Relaxed structures from a DFT study of interstitial H in InAs (F-43m)

They can include metastable forms, forms that only their symmetry keeps from distorting, and reference structures, such as a clean host or a free molecule. Many lattices were held, and may come from another functional.

A supercell with the defect (32 As, 1 H and 32 In atoms, charge +1), relaxed in r2SCAN:
65
Lattice="0 12.2627 0 -12.2627 0 0 0 0 12.2627" pbc="T T T"
In -6.134 0.008 0.009
In -3.107 3.106 0.005
In -6.122 6.12 0.008
In -0.01 6.133 0.009
In -9.114 9.113 0.058
In -0.343 0.343 0.343
As -4.598 1.538 1.536
As -7.662 4.598 1.533
As -1.536 4.601 1.536
As -10.737 7.659 1.542
As -4.596 7.665 1.533
As -7.658 10.739 1.542
As -10.687 1.586 1.584
As -1.584 10.689 1.583
In -3.106 0.004 3.107
In -6.133 3.068 3.069
In -0.006 3.105 3.106
In -9.193 6.128 3.067
In -3.07 6.132 3.069
In -12.24 9.192 3.097
In -6.131 9.19 3.067
In -9.193 12.238 3.098
As -7.662 1.535 4.596
As -1.536 1.538 4.599
As -10.716 4.611 4.609
As -4.597 4.598 4.596
As -7.657 7.658 4.592
As -1.533 7.664 4.596
As -10.732 10.733 4.621
As -4.609 10.717 4.608
In -6.122 0.007 6.122
In -0.009 0.008 6.134
In -9.192 3.066 6.129
In -3.07 3.068 6.133
In -6.128 6.127 6.128
In -0.008 6.122 6.123
In -9.188 9.185 6.121
In -3.068 9.19 6.129
As -10.715 7.636 7.634
As -7.634 10.716 7.632
As -10.737 1.545 7.657
As -4.596 1.535 7.662
As -7.657 4.594 7.656
As -1.533 4.598 7.662
As -4.593 7.659 7.656
As -1.544 10.739 7.657
In -9.114 0.057 9.113
In -0.061 9.113 9.114
In -12.24 3.096 9.193
In -6.131 3.066 9.191
In -9.188 6.121 9.186
In -3.068 6.129 9.191
In -6.125 9.184 9.186
In -3.099 12.237 9.194
As -10.496 10.497 10.494
As -7.658 1.544 10.736
As -1.584 1.585 10.687
As -10.732 4.624 10.731
As -4.609 4.61 10.714
As -7.634 7.634 10.714
As -1.544 7.659 10.737
As -4.624 10.732 10.73
H -11.377 11.379 11.379
In -9.194 3.098 12.238
In -3.099 9.193 12.238

A supercell with the defect (108 As, 1 H and 108 In atoms, charge +1), relaxed in r2SCAN:
217
Lattice="0 18.3941 0 -18.3941 0 0 0 0 18.3941" pbc="T T T"
In -12.249 -0.001 -0.002
In -6.149 0.01 0.01
In -9.199 3.071 0
In -3.117 3.118 0.006
In -12.26 6.135 -0.001
In -6.145 6.145 0.008
In -0.01 6.15 0.009
In -15.325 9.197 0.001
In -9.192 9.191 0.003
In -3.071 9.198 0.001
In -12.235 12.235 0.001
In 0.001 12.249 -0.001
In -6.136 12.259 0
In -9.198 15.325 0.001
In -15.238 15.238 0.057
In -0.351 0.346 0.351
As -10.728 1.534 1.534
As -4.605 1.537 1.537
As -13.794 4.599 1.534
As -7.668 4.6 1.536
As -1.538 4.605 1.537
As -16.861 7.67 1.536
As -10.73 7.664 1.535
As -4.602 7.667 1.536
As -13.794 10.729 1.534
As -7.666 10.729 1.535
As -1.535 10.727 1.535
As -16.87 13.785 1.542
As -10.73 13.793 1.534
As -4.601 13.792 1.536
As -13.786 16.869 1.542
As -7.671 16.861 1.537
As -16.823 1.59 1.589
As -1.592 16.819 1.592
In -9.199 0.001 3.071
In -3.119 0.006 3.119
In -12.26 3.066 3.065
In -6.138 3.072 3.072
In -0.007 3.118 3.117
In -15.325 6.139 3.063
In -9.2 6.133 3.069
In -3.072 6.138 3.072
In -12.261 9.197 3.068
In -6.134 9.199 3.069
In -0.001 9.198 3.071
In -15.324 12.254 3.075
In -9.197 12.261 3.068
In -3.066 12.259 3.066
In -18.369 15.321 3.101
In -12.255 15.325 3.074
In -6.14 15.325 3.064
In -15.325 18.368 3.1
As -13.794 1.534 4.599
As -7.669 1.535 4.601
As -1.538 1.537 4.604
As -16.848 4.624 4.624
As -10.733 4.599 4.599
As -4.602 4.601 4.601
As -13.794 7.664 4.598
As -7.666 7.664 4.6
As -1.536 7.667 4.601
As -16.862 10.728 4.603
As -10.729 10.728 4.598
As -4.6 10.731 4.6
As -13.795 13.794 4.6
As -7.666 13.792 4.6
As -1.536 13.792 4.601
As -4.626 16.847 4.626
As -16.864 16.862 4.629
As -10.729 16.861 4.603
In -12.26 0 6.134
In -6.146 0.008 6.146
In -0.011 0.01 6.149
In -15.324 3.064 6.139
In -9.2 3.07 6.133
In -3.072 3.072 6.138
In -12.262 6.133 6.132
In -6.134 6.134 6.134
In -0.008 6.145 6.144
In -15.326 9.195 6.131
In -9.197 9.197 6.132
In -3.07 9.199 6.134
In -12.259 12.259 6.131
In -6.133 12.262 6.133
In 0 12.259 6.136
In -15.319 15.319 6.146
In -9.196 15.326 6.132
In -3.064 15.324 6.14
As -16.861 1.536 7.67
As -10.73 1.534 7.664
As -4.602 1.536 7.668
As -13.793 4.599 7.664
As -7.665 4.599 7.665
As -1.536 4.601 7.668
As -16.858 7.666 7.666
As -10.729 7.664 7.663
As -4.6 7.664 7.665
As -13.793 10.727 7.661
As -7.664 10.728 7.664
As -1.535 10.729 7.665
As -16.863 13.792 7.668
As -10.727 13.792 7.661
As -4.6 13.792 7.665
As -13.793 16.863 7.667
As -7.668 16.857 7.667
As -1.537 16.861 7.671
In -15.325 0.002 9.197
In -9.192 0.004 9.192
In -3.071 0.001 9.199
In -12.26 3.068 9.195
In -6.133 3.07 9.2
In -0.001 3.071 9.198
In -15.326 6.133 9.194
In -9.196 6.133 9.195
In -3.069 6.134 9.199
In -12.26 9.196 9.195
In -6.132 9.197 9.196
In -0.003 9.191 9.191
In -15.325 12.257 9.191
In -9.195 12.261 9.195
In -3.068 12.261 9.197
In -12.257 15.326 9.191
In -6.132 15.326 9.195
In -0.002 15.325 9.197
As -13.793 1.534 10.728
As -7.664 1.534 10.73
As -1.534 1.534 10.728
As -16.862 4.603 10.727
As -10.728 4.598 10.727
As -4.599 4.599 10.733
As -13.792 7.661 10.726
As -7.664 7.664 10.728
As -1.535 7.664 10.73
As -16.855 10.715 10.715
As -10.727 10.727 10.727
As -4.598 10.728 10.729
As -13.789 13.789 10.72
As -7.661 13.792 10.727
As -1.534 13.793 10.73
As -16.86 16.86 10.726
As -10.716 16.855 10.716
As -4.603 16.861 10.729
In -12.235 0.003 12.235
In 0.002 -0.001 12.249
In -0.001 12.236 12.235
In -15.322 15.322 12.242
In -6.134 0 12.26
In -15.323 3.077 12.252
In -9.196 3.069 12.26
In -3.065 3.066 12.259
In -12.257 6.132 12.257
In -6.132 6.133 12.261
In 0.001 6.135 12.26
In -15.324 9.192 12.256
In -9.195 9.196 12.26
In -3.068 9.197 12.261
In -12.258 12.259 12.257
In -6.131 12.259 12.259
In -9.191 15.326 12.257
In -3.075 15.325 12.255
As -16.867 1.543 13.784
As -10.729 1.534 13.793
As -4.599 1.534 13.794
As -13.793 4.602 13.793
As -7.664 4.599 13.793
As -1.534 4.599 13.794
As -16.862 7.668 13.792
As -10.726 7.661 13.791
As -4.599 7.665 13.793
As -13.788 10.722 13.788
As -7.661 10.727 13.792
As -1.534 10.729 13.794
As -16.846 13.757 13.757
As -10.721 13.788 13.788
As -4.6 13.794 13.795
As -13.757 16.845 13.756
As -7.668 16.863 13.793
As -1.542 16.869 13.786
In -15.236 0.058 15.236
In -0.057 15.238 15.238
In -9.197 0.002 15.325
In -18.366 3.1 15.323
In -12.253 3.077 15.322
In -6.139 3.064 15.324
In -15.317 6.147 15.317
In -9.195 6.133 15.325
In -3.063 6.139 15.324
In -12.256 9.192 15.323
In -6.132 9.195 15.326
In -0.001 9.197 15.325
In -15.322 12.243 15.322
In -9.191 12.257 15.324
In -3.075 12.254 15.324
In -12.242 15.322 15.322
In -6.146 15.319 15.319
In -3.1 18.368 15.324
As -16.623 16.626 16.623
As -1.589 1.59 16.822
As -4.624 4.624 16.848
As -13.757 13.757 16.845
As -13.784 1.543 16.867
As -7.67 1.536 16.861
As -16.862 4.63 16.862
As -10.728 4.603 16.861
As -13.792 7.668 16.862
As -7.666 7.666 16.858
As -1.537 7.67 16.861
As -16.86 10.726 16.86
As -10.715 10.715 16.855
As -4.603 10.728 16.862
As -7.668 13.792 16.863
As -1.542 13.785 16.869
As -10.726 16.86 16.86
As -4.629 16.862 16.864
H -17.505 17.513 17.505
In -15.323 3.1 18.366
In -3.102 15.321 18.368

A supercell with the defect (32 As, 1 H and 32 In atoms, charge +1), relaxed in HSE06 with r2SCAN's correction to the forces for the k-mesh:
65
Lattice="0 12.2189 0 -12.2189 0 0 0 0 12.2189" pbc="T T T"
In -6.114 0.009 0.01
In -3.098 3.098 0.007
In -6.099 6.098 0.007
In -0.01 6.113 0.01
In -9.08 9.078 0.052
In -0.35 0.351 0.351
As -4.584 1.534 1.531
As -7.635 4.581 1.526
As -1.532 4.586 1.531
As -10.697 7.634 1.536
As -4.579 7.638 1.526
As -7.633 10.698 1.535
As -10.651 1.584 1.581
As -1.581 10.655 1.58
In -3.097 0.007 3.098
In -6.113 3.057 3.059
In -0.007 3.097 3.097
In -9.159 6.106 3.054
In -3.06 6.111 3.059
In -12.196 9.162 3.085
In -6.109 9.158 3.054
In -9.162 12.194 3.086
As -7.635 1.527 4.579
As -1.531 1.534 4.585
As -10.677 4.595 4.592
As -4.581 4.581 4.58
As -7.629 7.63 4.574
As -1.527 7.637 4.579
As -10.695 10.695 4.605
As -4.592 10.678 4.591
In -6.098 0.006 6.099
In -0.01 0.009 6.114
In -9.159 3.053 6.107
In -3.059 3.058 6.113
In -6.106 6.105 6.106
In -0.007 6.099 6.099
In -9.154 9.151 6.096
In -3.055 9.158 6.107
As -10.697 1.538 7.632
As -4.579 1.528 7.636
As -7.629 4.575 7.628
As -1.526 4.581 7.635
As -10.675 7.606 7.604
As -4.574 7.63 7.628
As -7.605 10.675 7.602
As -1.538 10.7 7.631
In -9.079 0.052 9.078
In -0.056 9.078 9.078
In -12.196 3.084 9.162
In -6.109 3.053 9.159
In -9.155 6.095 9.151
In -3.055 6.107 9.159
In -6.101 9.149 9.151
In -3.088 12.193 9.163
As -10.458 10.457 10.454
As -7.632 1.537 10.697
As -1.582 1.582 10.653
As -10.695 4.607 10.694
As -4.593 4.594 10.676
As -7.606 7.603 10.674
As -1.537 7.634 10.697
As -4.609 10.694 10.692
H -11.34 11.337 11.339
In -9.161 3.086 12.194
In -3.087 9.163 12.193

A supercell with the defect (32 As, 1 H and 32 In atoms, charge +1), relaxed in PBEsol with r2SCAN's correction to the forces for the k-mesh:
65
Lattice="0 12.2452 0 -12.2452 0 0 0 0 12.2452" pbc="T T T"
In -6.127 0.009 0.01
In -3.101 3.101 0.005
In -6.112 6.111 0.009
In -0.011 6.126 0.01
In -9.103 9.1 0.056
In -0.344 0.342 0.346
As -4.591 1.535 1.534
As -7.652 4.591 1.532
As -1.535 4.594 1.534
As -10.723 7.648 1.541
As -4.59 7.653 1.532
As -7.649 10.724 1.541
As -10.668 1.587 1.584
As -1.585 10.668 1.583
In -3.099 0.005 3.1
In -6.124 3.062 3.063
In -0.006 3.1 3.1
In -9.181 6.12 3.061
In -3.065 6.123 3.065
In -12.222 9.179 3.095
In -6.123 9.179 3.06
In -9.182 12.221 3.096
As -7.651 1.533 4.59
As -1.533 1.535 4.592
As -10.701 4.604 4.602
As -4.59 4.59 4.589
As -7.646 7.646 4.584
As -1.532 7.652 4.591
As -10.717 10.717 4.618
As -4.602 10.7 4.6
In -6.111 0.007 6.111
In -0.01 0.009 6.127
In -9.179 3.062 6.12
In -3.064 3.063 6.124
In -6.118 6.117 6.117
In -0.008 6.112 6.114
In -9.173 9.171 6.112
In -3.063 9.179 6.121
As -10.722 1.544 7.646
As -7.646 4.587 7.644
As -10.7 7.624 7.622
As -4.586 7.646 7.645
As -7.622 10.7 7.62
As -1.544 10.725 7.647
As -4.589 1.533 7.651
As -1.532 4.591 7.652
In -9.098 0.06 9.098
In -0.061 9.101 9.1
In -12.222 3.094 9.182
In -6.121 3.062 9.177
In -9.173 6.112 9.171
In -3.062 6.121 9.179
In -6.117 9.169 9.171
In -3.097 12.22 9.183
As -10.47 10.475 10.467
As -7.646 1.544 10.721
As -1.585 1.585 10.67
As -10.718 4.621 10.715
As -4.602 4.603 10.699
As -7.623 7.621 10.7
As -1.542 7.649 10.723
As -4.623 10.716 10.715
H -11.365 11.37 11.366
In -9.181 3.096 12.219
In -3.098 9.181 12.219
